Relaxed structures: Mn3Al2B2

One point defect at a time was put into Mn3Al2B2: Mn vacancy (6-fold site); Al-on-Mn antisite (6-fold site). The perfect cell has 35 atoms. Its lattice was held, and the atoms relaxed.

Mn3Al2B2 (Cmmm), spin-polarized, relaxed in r2SCAN (doubtful):
{"group": "Cmmm", "cell": {"a": 2.829, "b": 18.086, "c": 2.81}, "sites": [["Al", "4j", 0, 0.4057, 0.5], ["B", "4j", 0, 0.278, 0.5], ["Mn", "2a", 0, 0, 0], ["Mn", "4i", 0, 0.1869, 0]]}

A neutral Mn vacancy (6-fold site) in Mn3Al2B2 (Cmmm), 35-atom cell, spin-polarized, relaxed in PBEsol:
34
Lattice="-2.8554 0 -5.6297 5.7109 0 -2.8149 1.4277 -8.5567 2.8149" pbc="T T T"
Al 1.438 -1.543 -7.024
Mn 4.259 -8.536 -5.624
Mn -0.004 -3.168 -5.627
Mn 2.859 -3.168 -5.632
Al 2.831 -6.999 -4.26
B 0.019 -4.786 -4.288
B 2.846 -4.785 -4.278
B 1.431 -3.829 -4.278
B -1.428 -3.802 -4.222
B 4.28 -3.787 -4.224
Al -1.428 -1.486 -4.222
Al 1.417 -1.543 -4.235
Al 4.301 -1.517 -4.24
Mn 1.449 -8.537 -2.84
Mn 4.262 -8.537 -2.789
Mn -1.375 -5.399 -2.815
Mn 1.435 -5.372 -2.849
Mn 4.276 -5.372 -2.78
Mn 2.855 -3.159 -2.815
Mn -0.003 -3.143 -2.823
Mn 5.714 -3.143 -2.806
Mn 2.855 -0.086 -2.815
Al 0 -7.036 -1.407
Al 2.88 -6.999 -1.37
Al 5.683 -7.014 -1.369
B 0 -4.759 -1.407
B 2.865 -4.785 -1.352
B 1.431 -3.787 -1.405
B 4.28 -3.829 -1.352
Al 1.41 -1.517 -1.389
B 5.692 -4.786 -1.342
Mn 1.452 -8.536 -0.006
Mn 1.375 -5.399 0.001
Al 2.884 -7.014 1.369

A neutral Mn vacancy (6-fold site) in Mn3Al2B2 (Cmmm), 35-atom cell, spin-polarized, relaxed in r2SCAN (doubtful):
34
Lattice="-2.8285 0 -5.6194 5.657 0 -2.8097 1.4143 -9.0429 2.8097" pbc="T T T"
Al 1.423 -1.728 -7.017
Mn 4.222 -8.994 -5.61
Mn -0.001 -3.413 -5.618
Mn 2.829 -3.413 -5.621
B 0.026 -5.042 -4.281
B 2.813 -5.038 -4.263
B 1.419 -4.055 -4.25
Al 2.815 -7.298 -4.233
B -1.414 -4.043 -4.215
B 4.236 -4.016 -4.21
Al -1.414 -1.699 -4.215
Al 1.406 -1.728 -4.222
Al 4.263 -1.702 -4.226
Mn 1.415 -9.038 -2.827
Mn 4.242 -9.038 -2.793
Mn -1.368 -5.648 -2.808
Mn 1.422 -5.633 -2.846
Mn 4.235 -5.633 -2.773
Mn -0.011 -3.394 -2.818
Mn 2.829 -3.35 -2.81
Mn 2.829 -0.066 -2.81
Al 0 -7.317 -1.405
Al 2.842 -7.298 -1.387
Al 5.641 -7.306 -1.378
B 0 -5.004 -1.405
B 2.844 -5.038 -1.356
B 4.238 -4.055 -1.369
B 1.421 -4.016 -1.409
Al 1.394 -1.702 -1.393
B 5.631 -5.042 -1.338
Mn 1.435 -8.994 -0.01
Mn 1.368 -5.648 -0.001
Mn 0.011 -3.394 0.008
Al 2.844 -7.306 1.378

A neutral Al-on-Mn antisite (6-fold site) in Mn3Al2B2 (Cmmm), 35-atom cell, spin-polarized, relaxed in PBEsol:
35
Lattice="-2.8554 0 -5.6297 5.7109 0 -2.8149 1.4277 -8.5567 2.8149" pbc="T T T"
Mn 2.837 -0.016 -8.412
Al 1.428 -1.498 -7.022
Mn 4.288 -5.408 -5.611
Mn 0.021 -3.185 -5.631
Mn 2.834 -3.185 -5.629
Al 2.905 -7.09 -4.185
B 2.876 -4.751 -4.17
B -0.024 -4.75 -4.178
B -1.428 -3.77 -4.222
B 1.425 -3.77 -4.185
B 4.289 -3.766 -4.222
Al -1.428 -1.484 -4.222
Al 1.427 -1.498 -4.238
Al 4.292 -1.481 -4.227
Mn 1.421 -8.555 -2.842
Mn 4.29 -8.555 -2.788
Mn 1.413 -5.413 -2.841
Mn 4.298 -5.413 -2.788
Mn -0.011 -3.108 -2.81
Mn 2.855 -3.11 -2.815
Mn 0.018 -0.016 -2.847
B 2.835 -4.751 -1.459
B 5.735 -4.75 -1.452
Al 0 -7.068 -1.407
Al 2.806 -7.09 -1.445
Al 5.77 -7.102 -1.439
B 0 -4.75 -1.407
B 1.422 -3.766 -1.408
B 4.286 -3.77 -1.444
Al 1.419 -1.481 -1.403
Mn 4.283 -8.541 0
Al 4.283 -5.511 0
Mn 1.423 -5.408 -0.019
Mn 0.011 -3.108 -0.005
Al 2.796 -7.102 1.439

A neutral Al-on-Mn antisite (6-fold site) in Mn3Al2B2 (Cmmm), 35-atom cell, spin-polarized, relaxed in r2SCAN (doubtful):
35
Lattice="-2.8285 0 -5.6194 5.657 0 -2.8097 1.4143 -9.0429 2.8097" pbc="T T T"
Al 1.426 -1.694 -7.019
Mn 4.236 -5.68 -5.593
Mn 0.019 -3.399 -5.624
Mn 2.81 -3.399 -5.615
Mn -0.001 -0.022 -5.633
Mn 2.829 -0.022 -5.606
Al 2.866 -7.392 -4.186
B -0.027 -4.995 -4.166
B 2.849 -4.981 -4.152
B -1.414 -4.012 -4.215
B 1.411 -4.002 -4.173
B 4.251 -4.001 -4.199
Al -1.414 -1.677 -4.215
Al 1.403 -1.694 -4.219
Al 4.254 -1.676 -4.219
Mn 1.4 -5.69 -2.846
Mn 4.257 -5.69 -2.773
Mn -0.026 -3.35 -2.808
Mn 2.829 -3.316 -2.81
Mn 2.829 -0.013 -2.81
B 2.808 -4.981 -1.467
B 5.684 -4.995 -1.454
Al 0 -7.373 -1.405
Al 2.791 -7.392 -1.433
Al 5.687 -7.395 -1.435
B 0 -4.996 -1.405
B 1.406 -4.001 -1.42
B 4.246 -4.002 -1.446
Al 1.403 -1.676 -1.4
Mn 1.43 -9.036 -0.006
Mn 7.056 -9.036 0.006
Mn 1.421 -5.68 -0.026
Al 4.243 -5.714 0
Mn 0.026 -3.35 -0.002
Al 2.799 -7.395 1.435
